MgHf2Ir3 (P4/mmm)

This crystal was built from MgNb2Ir3 (P4/mmm) by replacing Nb by Hf.

How was it computed?
Structure relaxed by r2SCAN in our DFT code. Relaxed separately: the hybrid HSE06 (our DFT code).

Computing times, on virtual CPUs of a shared Intel Xeon server
Method | k-points | One run
r2SCAN (our DFT code) | 13×13×4 | 2.6 min on 1 CPU
r2SCAN+D3(BJ)-ATM (our DFT code) | 13×13×4 | 83 s on 1 CPU
HSE06 (our DFT code) | 11×11×3 | 79 s on 6 CPUs
One run is the wall time to compute the 6-atom cell from scratch, at fixed geometry with those k-points, plus any analysis of its bands, orbitals and charges, which differs between methods.

The plasma energy is the unscreened one, from the bands' slopes on the Fermi surface, which was sampled on a fine grid of its own, and not on the k-mesh. It is not the plasmon's energy, which is shifted by transitions between bands. Among metals that have been measured, Drude fits to optical data mostly come within 10% of such values for simple and noble metals. They are up to about 40% lower for transition metals and their compounds, and lower still for strongly correlated ones. The mean over directions is a root mean square, and can be far from the value in any one direction: here the values in the basal plane and along c differ by a factor of up to 2.2. Spin-orbit coupling can matter with Hf and Ir: in tests on metals with 5d elements, it lowered the plasma energy by 5% typically and 17% at most. The product ρλ of resistivity and mean free path follows from the Fermi surface alone, which was sampled on a fine grid of its own, and not on the k-mesh. It assumes one mean free path λ for all electrons, and gives neither ρ nor λ by itself. The smaller it is, the less resistivity a thin film's or wire's surfaces add. As a guide to real films it is rough: among metals that have been measured, fits to resistivity against thickness match it for some, and are larger for most, at times tenfold. The mean over directions is a harmonic one, and can be far from the value in any one direction: here the values in the basal plane and along c differ by a factor of up to 4.8. Spin-orbit coupling can matter with Hf and Ir: in tests on W and Pt, it raised ρλ by 10 to 25%. HSE06 tends to make a metal's bands too wide and its moments too large, so a GGA is often nearer to measurement.

Where are the atoms?
The crystal is tetragonal (P4/mmm). Its primitive cell in POSCAR format:
MgHf2Ir3
1.0
3.1493 0 0
0 3.1493 0
0 0 10.0744
Mg Hf Ir
1 2 3
Direct
0 0 0
0 0 0.3225
0 0 0.6775
0.5 0.5 0.5
0.5 0.5 0.1653
0.5 0.5 0.8347

What is known of its stability?
At 0 K, PBEsol in our DFT code finds an imaginary vibration in a supercell of 192 atoms, which may only come from too few k-points.

What does the calculation predict?
Formation energy (eV/atom): r2SCAN gives −0.880, HSE06 gives −0.943
Volume per atom (Å³): r2SCAN gives 16.65, HSE06 gives 16.62
Drude plasma energy (mean over directions), in eV: r2SCAN gives 4.88
Resistivity times mean free path, ρλ (mean over directions), in 10⁻¹⁶ Ω m²: r2SCAN gives 14.0

It has no band gap in r2SCAN, and the states at the Fermi level are mainly Ir d and Hf d. It has none in HSE06 either. BEEF-vdW in the program VASP has no result, as it relaxes the crystal to another structure. The machine-learned potential PET-OMAD-S has no result, as it relaxes the crystal to another structure.